Relaxed structures: SnGe2Si3N8

One point defect at a time was put into SnGe2Si3N8: N vacancy (site 1 of 4); N vacancy (site 3 of 4); Si-on-Ge antisite. The perfect cell has 28 atoms. Its lattice was held, and the atoms relaxed.

A neutral N vacancy (site 1 of 4) in SnGe2Si3N8 (C2), 28-atom cell, spin-polarized, relaxed in PBEsol (VASP):
27
Lattice="4.7163 0 4.6757 0 6.8006 0 -4.8444 0 4.8037" pbc="T T T"
N -0.992 0.329 1.381
N -1.255 3.195 1.467
Ge 0.622 3.361 1.707
Ge -0.624 6.689 3.176
N 0.953 3.753 3.447
N 3.216 1.814 3.573
N -1.7 5.159 3.636
N -1.393 1.475 3.807
N 3.375 4.894 3.76
Si -3.042 1.721 4.124
Si 1.705 5.173 4.063
Sn -0.082 2.644 4.738
Sn 4.694 6.067 4.696
Si 2.938 1.696 5.357
Si -1.894 5.113 5.393
N 1.262 1.39 5.532
N -3.552 4.924 5.812
N 1.463 5.201 5.837
N -3.289 1.82 5.914
N -1.096 3.741 6.044
N -1.273 6.601 6.151
Ge 0.591 6.745 6.42
Si -2.373 0.817 7.103
Si 2.279 4.183 7.064
Ge -0.77 3.388 7.791
N 1.101 3.181 7.967
N 0.868 0.342 8.174

A neutral N vacancy (site 3 of 4) in SnGe2Si3N8 (C2), 28-atom cell, spin-polarized, relaxed in PBEsol (VASP):
27
Lattice="4.7163 0 4.6757 0 6.8006 0 -4.8444 0 4.8037" pbc="T T T"
N -1.05 0.382 1.323
N -1.274 3.157 1.565
Ge 0.628 3.398 1.747
Si -2.423 4.234 2.414
Ge -0.599 6.79 3.08
N 1.286 6.483 3.203
N 0.902 3.652 3.516
N 3.228 1.792 3.558
N -1.567 5.222 3.621
N 3.424 4.813 3.814
Si 1.74 5.038 4.119
Si -3.065 1.853 4.226
Sn -0.404 2.41 4.531
Sn -4.839 6.094 4.804
Si 2.842 1.75 5.315
Si -1.843 5.12 5.382
N 1.154 1.505 5.554
N -3.523 4.859 5.685
N 1.487 5.238 5.877
N -3.341 1.809 5.975
N -1.038 3.733 5.987
N -1.275 6.64 6.177
Ge 0.632 0.014 6.437
Si -2.453 0.775 7.158
Ge -0.752 3.363 7.726
N 1.117 3.237 7.991
N 1.026 0.4 8.213

A neutral Si-on-Ge antisite in SnGe2Si3N8 (C2), 28-atom cell, relaxed in PBEsol (VASP):
28
Lattice="4.7163 0 4.6757 0 6.8006 0 -4.8444 0 4.8037" pbc="T T T"
N -0.991 0.342 1.279
N -1.283 3.197 1.495
Ge 0.627 3.366 1.705
Ge -0.679 6.76 3.024
N 1.205 6.591 3.232
N 0.943 3.741 3.466
N 3.173 1.808 3.573
N -1.59 5.22 3.631
N -1.382 1.436 3.832
N 3.389 4.849 3.806
Si -3.044 1.717 4.116
Si 1.729 5.139 4.11
Sn -0.065 2.606 4.757
Si 2.886 1.71 5.345
Si -1.841 5.129 5.407
N 1.225 1.364 5.649
N -3.513 4.86 5.704
N -3.308 1.8 5.9
N 1.417 5.291 5.89
N -1.077 3.729 6.043
N -1.228 6.597 6.244
Si 0.565 6.776 6.447
Si -2.462 0.793 7.13
Si 2.273 4.23 7.081
Ge -0.775 3.365 7.795
N 1.117 3.197 7.981
N 0.872 0.345 8.102
Sn -0.105 6.05 9.449
